Computed properties of SrCaCo4GaB3 (C2)

This crystal was modelled from SrRh2Ga2 (Fddd) by replacing Rh by Co, then making a 1 + 1 superlattice of Sr and Ca (010) planes, then replacing 75% of the Ga by B in an ordered pattern.

How was it computed?
r2SCAN: meta-GGA DFT (our DFT code), gave the structure
HSE06: hybrid DFT (our DFT code), at the r2SCAN geometry
PBEsol: plane-wave DFT (our DFT code), relaxed for itself

Computing times, on virtual CPUs of a shared AMD EPYC server
Method | k-points | One run
r2SCAN (our DFT code) | 7×7×7 | 2.7 min on 1 CPU
r2SCAN (GPAW) | 7×7×7 | not given
PBEsol (our DFT code) | 7×7×7 | 1.8 min on 1 CPU
r2SCAN (our DFT code, second run) | 7×7×7 | 1.8 min on 1 CPU
SCAN+rVV10 (VASP) | 7×7×7 | not given
HSE06 (our DFT code) | 7×7×7 | 3.9 min on 8 CPUs
One run is the wall time to compute the 10-atom cell from scratch, at fixed geometry with those k-points, plus any analysis of its bands, orbitals and charges, which differs between methods.

The cell's proportions changed by 22% as it relaxed. The properties listed below are for a state with no moment on Co. HSE06 tends to make a metal's bands too wide and its moments too large, so a GGA is often nearer to measurement. The density of states is a broadened average over interpolated bands, and can be 20% or more from the value at the Fermi level itself.

Where are the atoms?
The crystal is monoclinic (C2). Its primitive cell in POSCAR format:
SrCaCo4GaB3
1.0
-2.4246 5.1926 0
-1.2123 2.5963 4.5121
3.6992 4.6339 0
B Ga Ca Sr Co
3 1 1 1 4
Direct
0.9225 0.1551 0.5
0.828 0.3439 0
0.1701 0.6597 0
0.5692 0.8616 0.5
0.2412 0.5176 0.5
0.5022 0.9956 0
0.6189 0.474 0.7724
0.0901 0.0092 0.7668
0.9071 0.474 0.2276
0.9007 0.0092 0.2332

What does the calculation predict?
Property | r2SCAN | HSE06 | PBEsol
Formation energy (eV/atom) | −0.166 | n/a | −0.240
Volume per atom (Å³) | 13.74 | n/a | 13.50
Density of states within 0.4 eV of E_F (states/eV per atom) | 0.31 | 0.14 | 0.34

It has no band gap in r2SCAN. It has none in HSE06 either.

What is known of its stability?
At 0 K, the machine-learned potential MACE-MPA-0 finds no imaginary vibration in a supercell of 80 atoms.